Triclinic Li2SnI4 from first principles

This crystal was built from Li2SnI4 (C2/m) by rearranging the Li and Sn atoms into a pattern of space group P1.

Method
We optimised the atoms and lattice with plane-wave PBEsol in VASP. We then ran the hybrid HSE06 (VASP) on the result. For comparison we relaxed it with the machine-learned potential PET-OMAD-S+D3(BJ).

Computing times, on virtual CPUs of a shared Intel Xeon server
Method | k-points | One run
PBEsol (VASP) | 4×4×4 | not given
r2SCAN (GPAW) | 4×4×4 | 28 min on 8 CPUs
HSE12 (VASP) | 2×2×2 | not given
HSE06 (VASP) | 2×2×2 | not given
PET-OMAD-S+D3(BJ) | n/a | under 1 s on 1 CPU
One run is the wall time to compute the 14-atom cell from scratch, at fixed geometry with those k-points, plus any analysis of its bands, orbitals and charges, which differs between methods.

Spin-orbit coupling is left out of the properties listed below, though the crystal holds I. The formation energy's elemental references include the I2 molecule.

Structure
The crystal is triclinic (P1). Its primitive cell in POSCAR format:
Li2SnI4
1.0
7.901 2.1393 -0.7684
5.2755 -2.1357 6.129
2.6705 -4.4211 -6.9857
Li Sn I
4 2 8
Direct
0.2403 0.2794 0.9859
0.7747 0.7615 0.4642
0.2293 0.2363 0.5327
0.9949 0.0174 0.0249
0.7499 0.7284 0.006
0.511 0.4838 0.5026
0.9614 0.2732 0.8344
0.4501 0.8014 0.3471
0.5364 0.1916 0.664
0.0548 0.708 0.1595
0.5471 0.2036 0.158
0.0373 0.6942 0.6613
0.979 0.3015 0.323
0.4336 0.8194 0.8364

Properties
Property | PBEsol | HSE06 | PET-OMAD-S+D3(BJ)
Band gap (eV) | 1.89 | 2.54 | n/a
Formation energy (eV/atom) | −1.066 | n/a | −1.202
Volume per atom (Å³) | 32.81 | n/a | 30.22
Bulk modulus (GPa) | n/a | n/a | 21

In PBEsol the gap is indirect; the valence edge is mainly I p and Sn s; the conduction edge is mainly Sn p. HLE17 in the program VASP has no result, as it failed a test of convergence.

Stability
At 0 K, PET-OMAD-S+D3(BJ) finds no imaginary vibration at the zone centre. In PBEsol another ordering, of space group P-1, lies 3 meV/atom lower.